Relaxed structures: Nb13PtB14

A second Pt atom was put on Nb sites at different distances from the first, in Pt-doped NbB. All runs used one cell of 28 atoms, in which the atoms and the lattice relaxed.

Nb13PtB14 (C2), relaxed in r2SCAN:
{"group": "C2", "cell": {"a": 11.698, "b": 8.799, "c": 7.292, "beta": 121.98}, "sites": [["B", "2a", 0, 0.9443, 0], ["B", "2b", 0, 0.0414, 0.5], ["B", "4c", 0.0719, 0.4438, 0.8604], ["B", "4c", 0.0731, 0.563, 0.3565], ["B", "4c", 0.1418, 0.0575, 0.2121], ["B", "4c", 0.1425, 0.939, 0.715], ["B", "4c", 0.2149, 0.5573, 0.0729], ["B", "4c", 0.2171, 0.4466, 0.5714], ["Nb", "2a", 0, 0.6427, 0], ["Nb", "4c", 0.0714, 0.1447, 0.8536], ["Nb", "4c", 0.0729, 0.8531, 0.3584], ["Nb", "4c", 0.1425, 0.6449, 0.7149], ["Nb", "4c", 0.1439, 0.3532, 0.2121], ["Nb", "4c", 0.212, 0.1439, 0.5694], ["Nb", "4c", 0.2161, 0.8549, 0.0741], ["Pt", "2b", 0, 0.3676, 0.5]]}

Nb13PtB14 (C2), relaxed in PBEsol:
{"group": "C2", "cell": {"a": 11.631, "b": 8.739, "c": 7.248, "beta": 121.89}, "sites": [["B", "2a", 0, 0.9436, 0], ["B", "2b", 0, 0.0424, 0.5], ["B", "4c", 0.0717, 0.4434, 0.8602], ["B", "4c", 0.0732, 0.5633, 0.3564], ["B", "4c", 0.1419, 0.0579, 0.2121], ["B", "4c", 0.1426, 0.9388, 0.715], ["B", "4c", 0.2149, 0.5577, 0.0728], ["B", "4c", 0.2169, 0.4459, 0.5713], ["Nb", "2a", 0, 0.643, 0], ["Nb", "4c", 0.0714, 0.1449, 0.8536], ["Nb", "4c", 0.0728, 0.8531, 0.3583], ["Nb", "4c", 0.1425, 0.6451, 0.7149], ["Nb", "4c", 0.1439, 0.3531, 0.212], ["Nb", "4c", 0.212, 0.1442, 0.5695], ["Nb", "4c", 0.2161, 0.8548, 0.074], ["Pt", "2b", 0, 0.3666, 0.5]]}

Nb6PtB7 (P1), close pair, relaxed in r2SCAN:
28
Lattice="6.5605 -0.0185 3.1363 4.92 -4.3996 -3.1098 4.9097 4.4094 -3.1398" pbc="T T T"
Nb 6.544 -1.279 -3.878
Nb 9.831 -1.294 -3.91
B 11.476 0.407 -3.902
B 8.203 0.48 -3.918
B 8.219 -0.496 -2.35
Pt 6.495 1.243 -2.389
B 6.544 4 -2.355
Nb 4.922 -3.105 -2.301
Nb 8.201 -3.111 -2.318
B 4.887 -0.549 -2.34
B 11.474 -0.547 -2.343
B 14.751 -0.504 -2.339
Nb 13.097 1.245 -2.321
Nb 9.854 1.256 -2.345
B 9.841 -3.919 -0.751
Nb 3.254 -1.26 -0.772
Nb 9.835 -1.293 -0.769
B 1.636 0.543 -0.773
B 4.893 0.49 -0.767
B 8.224 0.544 -0.776
B 11.453 0.477 -0.785
Nb 8.189 3.102 -0.815
Nb 11.484 3.141 -0.799
Pt 6.625 -1.249 -0.727
B 4.909 -0.485 0.801
B 8.218 -0.5 0.805
Nb 6.567 1.274 0.762
Nb 9.835 1.27 0.789

Nb6PtB7 (P1), close pair, relaxed in PBEsol:
28
Lattice="6.5172 -0.0178 3.1223 4.8873 -4.3698 -3.0963 4.8782 4.3815 -3.127" pbc="T T T"
Nb 6.501 -1.271 -3.862
Nb 9.768 -1.284 -3.894
B 11.402 0.414 -3.885
B 8.149 0.483 -3.901
Pt 6.463 1.245 -2.379
Nb 4.889 -3.085 -2.293
Nb 8.145 -3.089 -2.307
B 4.858 -0.544 -2.329
B 8.165 -0.5 -2.339
B 11.401 -0.542 -2.333
B 14.654 -0.503 -2.33
Nb 13.013 1.241 -2.312
Nb 9.789 1.251 -2.335
B 6.501 3.965 -2.346
Nb 3.235 -1.253 -0.769
Nb 9.774 -1.283 -0.766
B 1.625 0.539 -0.771
B 4.86 0.498 -0.765
B 8.168 0.541 -0.775
B 11.381 0.479 -0.781
Nb 8.136 3.083 -0.811
Nb 11.408 3.12 -0.797
B 9.776 -3.888 -0.748
Pt 6.564 -1.248 -0.725
B 4.876 -0.486 0.796
B 8.161 -0.5 0.799
Nb 6.524 1.268 0.759
Nb 9.769 1.263 0.785

Nb6PtB7 (C2/c), far pair, relaxed in r2SCAN:
{"group": "C2/c", "cell": {"a": 11.673, "b": 8.836, "c": 7.261, "beta": 122.16}, "sites": [["B", "4e", 0, 0.0387, 0.75], ["B", "8f", 0.0714, 0.4388, 0.1045], ["B", "8f", 0.1423, 0.0618, 0.4636], ["B", "8f", 0.2177, 0.447, 0.8228], ["Nb", "8f", 0.0731, 0.1473, 0.1035], ["Nb", "8f", 0.1435, 0.3537, 0.4638], ["Nb", "8f", 0.2135, 0.1426, 0.8205], ["Pt", "4e", 0, 0.3657, 0.75]]}

Nb6PtB7 (C2/c), far pair, relaxed in PBEsol:
{"group": "C2/c", "cell": {"a": 11.605, "b": 8.772, "c": 7.219, "beta": 122.05}, "sites": [["B", "4e", 0, 0.0402, 0.75], ["B", "8f", 0.0716, 0.4385, 0.1044], ["B", "8f", 0.1423, 0.0618, 0.4634], ["B", "8f", 0.2176, 0.4462, 0.8228], ["Nb", "8f", 0.0729, 0.1473, 0.1035], ["Nb", "8f", 0.1434, 0.3536, 0.4637], ["Nb", "8f", 0.2135, 0.1429, 0.8203], ["Pt", "4e", 0, 0.3647, 0.75]]}
